Relaxed structures: Mn3GeC

In Mn3GeC, a fraction x of the Ge atoms was replaced by Si. Every composition used one cell of 10 atoms with 2 of these sites, and the atoms and the lattice relaxed.

Mn3GeC (I4/mcm), spin-polarized, relaxed in PBEsol (our DFT code) (doubtful):
{"group": "I4/mcm", "cell": {"a": 5.187, "c": 7.904}, "sites": [["C", "4c", 0, 0, 0], ["Ge", "4b", 0, 0.5, 0.25], ["Mn", "4a", 0, 0, 0.25], ["Mn", "8h", 0.1807, 0.3193, 0.5]]}

Mn3GeC (I4/mcm), spin-polarized, relaxed in r2SCAN (VASP) (doubtful):
{"group": "I4/mcm", "cell": {"a": 5.272, "c": 8.465}, "sites": [["C", "4c", 0, 0, 0], ["Ge", "4b", 0, 0.5, 0.25], ["Mn", "4a", 0, 0, 0.25], ["Mn", "8h", 0.1787, 0.3213, 0.5]]}

Mn3SiC (I4/mcm), spin-polarized, relaxed in r2SCAN (VASP) (doubtful):
{"group": "I4/mcm", "cell": {"a": 5.222, "c": 8.25}, "sites": [["C", "4c", 0, 0, 0], ["Mn", "4a", 0, 0, 0.25], ["Mn", "8h", 0.1773, 0.3227, 0.5], ["Si", "4b", 0, 0.5, 0.25]]}

Mn3SiC (I4/mcm), spin-polarized, relaxed in HSE06 (our DFT code) (doubtful):
{"group": "I4/mcm", "cell": {"a": 5.287, "c": 8.431}, "sites": [["C", "4c", 0, 0, 0], ["Mn", "4a", 0, 0, 0.25], ["Mn", "8h", 0.1779, 0.3221, 0.5], ["Si", "4b", 0, 0.5, 0.25]]}
